Relaxed structures: NbMoPd

Biaxial strain was applied to NbMoPd in the (001) plane. Positive strain is tensile. The atoms and the rest of the lattice relaxed, so that the only stress is the imposed one.

NbMoPd (P4/nmm), relaxed in TM (VASP):
{"group": "P4/nmm", "origin": 2, "cell": {"a": 3.232, "c": 9.215}, "sites": [["Mo", "2c", 0.25, 0.25, 0.4186], ["Nb", "2c", 0.25, 0.25, 0.7611], ["Pd", "2c", 0.25, 0.25, 0.086]]}

NbMoPd (P4/nmm), -2% biaxial strain in the (001) plane, relaxed in r2SCAN (our DFT code):
{"group": "P4/nmm", "origin": 2, "cell": {"a": 3.175, "c": 9.481}, "sites": [["Mo", "2c", 0.25, 0.25, 0.4207], ["Nb", "2c", 0.25, 0.25, 0.7582], ["Pd", "2c", 0.25, 0.25, 0.0887]]}

NbMoPd (P4/nmm), -2% biaxial strain in the (001) plane, relaxed in PBEsol (our DFT code):
{"group": "P4/nmm", "origin": 2, "cell": {"a": 3.155, "c": 9.396}, "sites": [["Mo", "2c", 0.25, 0.25, 0.4206], ["Nb", "2c", 0.25, 0.25, 0.7584], ["Pd", "2c", 0.25, 0.25, 0.0879]]}

NbMoPd (P4/nmm), -2% biaxial strain in the (001) plane, relaxed in TM (VASP):
{"group": "P4/nmm", "origin": 2, "cell": {"a": 3.168, "c": 9.439}, "sites": [["Mo", "2c", 0.25, 0.25, 0.4202], ["Nb", "2c", 0.25, 0.25, 0.7588], ["Pd", "2c", 0.25, 0.25, 0.0868]]}

NbMoPd (P4/nmm), -2% biaxial strain in the (001) plane, relaxed in HSE06 (our DFT code):
{"group": "P4/nmm", "origin": 2, "cell": {"a": 3.164, "c": 9.443}, "sites": [["Mo", "2c", 0.25, 0.25, 0.4206], ["Nb", "2c", 0.25, 0.25, 0.7578], ["Pd", "2c", 0.25, 0.25, 0.0898]]}

NbMoPd (P4/nmm), -1% biaxial strain in the (001) plane, relaxed in r2SCAN (our DFT code):
{"group": "P4/nmm", "origin": 2, "cell": {"a": 3.208, "c": 9.358}, "sites": [["Mo", "2c", 0.25, 0.25, 0.4198], ["Nb", "2c", 0.25, 0.25, 0.7597], ["Pd", "2c", 0.25, 0.25, 0.0882]]}

NbMoPd (P4/nmm), -1% biaxial strain in the (001) plane, relaxed in PBEsol (our DFT code):
{"group": "P4/nmm", "origin": 2, "cell": {"a": 3.188, "c": 9.273}, "sites": [["Mo", "2c", 0.25, 0.25, 0.4197], ["Nb", "2c", 0.25, 0.25, 0.7599], ["Pd", "2c", 0.25, 0.25, 0.0874]]}

NbMoPd (P4/nmm), -1% biaxial strain in the (001) plane, relaxed in TM (VASP):
{"group": "P4/nmm", "origin": 2, "cell": {"a": 3.2, "c": 9.319}, "sites": [["Mo", "2c", 0.25, 0.25, 0.4193], ["Nb", "2c", 0.25, 0.25, 0.7601], ["Pd", "2c", 0.25, 0.25, 0.0864]]}

NbMoPd (P4/nmm), -1% biaxial strain in the (001) plane, relaxed in HSE06 (our DFT code):
{"group": "P4/nmm", "origin": 2, "cell": {"a": 3.196, "c": 9.324}, "sites": [["Mo", "2c", 0.25, 0.25, 0.4196], ["Nb", "2c", 0.25, 0.25, 0.7595], ["Pd", "2c", 0.25, 0.25, 0.0892]]}

NbMoPd (P4/nmm), +1% biaxial strain in the (001) plane, relaxed in r2SCAN (our DFT code):
{"group": "P4/nmm", "origin": 2, "cell": {"a": 3.272, "c": 9.161}, "sites": [["Mo", "2c", 0.25, 0.25, 0.4184], ["Nb", "2c", 0.25, 0.25, 0.7616], ["Pd", "2c", 0.25, 0.25, 0.0873]]}

NbMoPd (P4/nmm), +1% biaxial strain in the (001) plane, relaxed in PBEsol (our DFT code):
{"group": "P4/nmm", "origin": 2, "cell": {"a": 3.252, "c": 9.074}, "sites": [["Mo", "2c", 0.25, 0.25, 0.4182], ["Nb", "2c", 0.25, 0.25, 0.7618], ["Pd", "2c", 0.25, 0.25, 0.0866]]}

NbMoPd (P4/nmm), +1% biaxial strain in the (001) plane, relaxed in TM (VASP):
{"group": "P4/nmm", "origin": 2, "cell": {"a": 3.265, "c": 9.122}, "sites": [["Mo", "2c", 0.25, 0.25, 0.418], ["Nb", "2c", 0.25, 0.25, 0.7618], ["Pd", "2c", 0.25, 0.25, 0.0857]]}

NbMoPd (P4/nmm), +1% biaxial strain in the (001) plane, relaxed in HSE06 (our DFT code):
{"group": "P4/nmm", "origin": 2, "cell": {"a": 3.26, "c": 9.124}, "sites": [["Mo", "2c", 0.25, 0.25, 0.4182], ["Nb", "2c", 0.25, 0.25, 0.7618], ["Pd", "2c", 0.25, 0.25, 0.088]]}

NbMoPd (P4/nmm), +2% biaxial strain in the (001) plane, relaxed in r2SCAN (our DFT code):
{"group": "P4/nmm", "origin": 2, "cell": {"a": 3.305, "c": 9.079}, "sites": [["Mo", "2c", 0.25, 0.25, 0.4179], ["Nb", "2c", 0.25, 0.25, 0.7623], ["Pd", "2c", 0.25, 0.25, 0.0869]]}

NbMoPd (P4/nmm), +2% biaxial strain in the (001) plane, relaxed in PBEsol (our DFT code):
{"group": "P4/nmm", "origin": 2, "cell": {"a": 3.284, "c": 8.992}, "sites": [["Mo", "2c", 0.25, 0.25, 0.4177], ["Nb", "2c", 0.25, 0.25, 0.7624], ["Pd", "2c", 0.25, 0.25, 0.0863]]}

NbMoPd (P4/nmm), +2% biaxial strain in the (001) plane, relaxed in TM (VASP):
{"group": "P4/nmm", "origin": 2, "cell": {"a": 3.297, "c": 9.041}, "sites": [["Mo", "2c", 0.25, 0.25, 0.4175], ["Nb", "2c", 0.25, 0.25, 0.7624], ["Pd", "2c", 0.25, 0.25, 0.0854]]}

NbMoPd (P4/nmm), +2% biaxial strain in the (001) plane, relaxed in HSE06 (our DFT code):
{"group": "P4/nmm", "origin": 2, "cell": {"a": 3.293, "c": 9.044}, "sites": [["Mo", "2c", 0.25, 0.25, 0.4178], ["Nb", "2c", 0.25, 0.25, 0.7625], ["Pd", "2c", 0.25, 0.25, 0.0875]]}

NbMoPd (P4/nmm), +2% biaxial strain in the (001) plane, other dimensions held, relaxed in r2SCAN (our DFT code):
{"group": "P4/nmm", "origin": 2, "cell": {"a": 3.305, "c": 9.255}, "sites": [["Mo", "2c", 0.25, 0.25, 0.4187], ["Nb", "2c", 0.25, 0.25, 0.7613], ["Pd", "2c", 0.25, 0.25, 0.0885]]}

NbMoPd (P4/nmm), +2% biaxial strain in the (001) plane, other dimensions held, relaxed in PBEsol (our DFT code):
{"group": "P4/nmm", "origin": 2, "cell": {"a": 3.284, "c": 9.168}, "sites": [["Mo", "2c", 0.25, 0.25, 0.4184], ["Nb", "2c", 0.25, 0.25, 0.7616], ["Pd", "2c", 0.25, 0.25, 0.0877]]}

NbMoPd (P4/nmm), +2% biaxial strain in the (001) plane, other dimensions held, relaxed in TM (VASP):
{"group": "P4/nmm", "origin": 2, "cell": {"a": 3.297, "c": 9.215}, "sites": [["Mo", "2c", 0.25, 0.25, 0.4182], ["Nb", "2c", 0.25, 0.25, 0.7616], ["Pd", "2c", 0.25, 0.25, 0.0866]]}

NbMoPd (P4/nmm), +2% biaxial strain in the (001) plane, other dimensions held, relaxed in HSE06 (our DFT code):
{"group": "P4/nmm", "origin": 2, "cell": {"a": 3.293, "c": 9.218}, "sites": [["Mo", "2c", 0.25, 0.25, 0.4185], ["Nb", "2c", 0.25, 0.25, 0.7615], ["Pd", "2c", 0.25, 0.25, 0.0893]]}
